Relaxed structures: CoNiW2P4

Films of CoNiW2P4 were cut with (10-10) or (11-20) faces. Each has the bulk's composition, and bare surfaces. The in-plane lattice was held at the bulk's, and all atoms relaxed.

The (10-10) surface of CoNiW2P4 (P-3m1), 8.6 Å film, relaxed in r2SCAN:
24
Lattice="3.31 0 0 0 11.1544 0 0 0 20.6048" pbc="T T F"
P 0 1.342 6.441
P 0 4.182 6.402
Co 1.655 0.044 7.495
Ni 1.655 5.512 7.478
W 1.655 2.783 7.551
W 1.655 8.378 7.788
P 0 6.717 8.263
P 0 10.059 8.282
P 1.655 1.153 9.362
P 1.655 4.329 9.399
W 0 8.389 10.201
Co 0 0 10.302
Ni 0 5.577 10.302
W 0 2.765 10.403
P 1.655 6.825 11.206
P 1.655 10.001 11.243
P 0 1.096 12.323
P 0 4.437 12.341
W 1.655 2.777 12.817
Ni 1.655 5.642 13.126
W 1.655 8.371 13.054
Co 1.655 11.111 13.11
P 0 6.972 14.203
P 0 9.813 14.164

The (10-10) surface of CoNiW2P4 (P-3m1), 8.6 Å film, relaxed in PBEsol:
24
Lattice="3.2921 0 0 0 11.0889 0 0 0 20.6048" pbc="T T F"
P 0 4.164 6.416
P 0 1.322 6.468
Co 1.646 0.037 7.491
Ni 1.646 5.483 7.467
W 1.646 2.768 7.568
W 1.646 8.326 7.801
P 0 6.667 8.286
P 0 10.003 8.303
P 1.646 1.137 9.362
P 1.646 4.323 9.392
W 0 8.337 10.214
Co 0 0 10.302
Ni 0 5.544 10.302
W 0 2.752 10.39
P 1.646 6.766 11.212
P 1.646 9.952 11.243
P 0 1.086 12.302
P 0 4.422 12.319
W 1.646 2.763 12.804
W 1.646 8.321 13.037
Ni 1.646 5.606 13.137
Co 1.646 11.052 13.114
P 0 9.767 14.136
P 0 6.925 14.188

The (11-20) surface of CoNiW2P4 (P-3m1), 8.2 Å film, relaxed in r2SCAN:
40
Lattice="11.1544 0 0 0 5.7332 0 0 0 19.586" pbc="T T F"
P 6.777 0.99 6.339
P 10 1.015 6.313
P 1.155 4.718 6.313
P 4.377 4.743 6.339
Ni 5.577 2.867 6.729
Co 0 2.867 6.807
W 8.377 2.665 6.886
W 2.777 3.068 6.886
Co 0 0 8.052
Ni 5.577 0 8.115
W 8.382 0.125 8.131
P 4.318 1.824 8.145
P 6.837 3.91 8.145
W 2.772 5.608 8.131
P 1.214 1.825 8.175
P 9.94 3.908 8.175
P 10.047 0.947 9.793
P 6.787 0.964 9.793
W 8.375 2.808 9.793
Co 0 2.867 9.793
W 2.779 2.925 9.793
Ni 5.577 2.867 9.793
P 1.107 4.786 9.793
P 4.367 4.769 9.793
P 1.214 1.825 11.411
P 4.318 1.824 11.441
P 6.837 3.91 11.441
P 9.94 3.908 11.411
Co 0 0 11.534
Ni 5.577 0 11.471
W 8.382 0.125 11.455
W 2.772 5.608 11.455
W 8.377 2.665 12.7
W 2.777 3.068 12.7
Co 0 2.867 12.779
Ni 5.577 2.867 12.856
P 6.777 0.99 13.247
P 4.377 4.743 13.247
P 10 1.015 13.273
P 1.155 4.718 13.273

The (11-20) surface of CoNiW2P4 (P-3m1), 8.2 Å film, relaxed in PBEsol:
40
Lattice="11.0889 0 0 0 5.7021 0 0 0 19.586" pbc="T T F"
P 9.939 1.002 6.346
P 1.15 4.7 6.346
P 6.737 0.964 6.364
P 4.352 4.739 6.364
Ni 5.544 2.851 6.707
Co 0 2.851 6.821
W 8.326 2.667 6.883
W 2.763 3.035 6.883
Co 0 0 8.056
Ni 5.544 0 8.123
W 8.325 0.115 8.15
W 2.764 5.587 8.15
P 1.211 1.817 8.193
P 4.311 1.826 8.154
P 6.778 3.876 8.154
P 9.878 3.885 8.193
P 9.996 0.941 9.793
P 6.727 0.955 9.793
W 8.318 2.789 9.793
Co 0 2.851 9.793
W 2.771 2.914 9.793
Ni 5.544 2.851 9.793
P 4.362 4.748 9.793
P 1.093 4.761 9.793
W 8.325 0.115 11.436
P 1.211 1.817 11.393
P 4.311 1.826 11.432
P 6.778 3.876 11.432
P 9.878 3.885 11.393
W 2.764 5.587 11.436
Co 0 0 11.53
Ni 5.544 0 11.463
W 8.326 2.667 12.703
W 2.763 3.035 12.703
Co 0 2.851 12.765
Ni 5.544 2.851 12.879
P 6.737 0.964 13.222
P 9.939 1.002 13.24
P 1.15 4.7 13.24
P 4.352 4.739 13.222
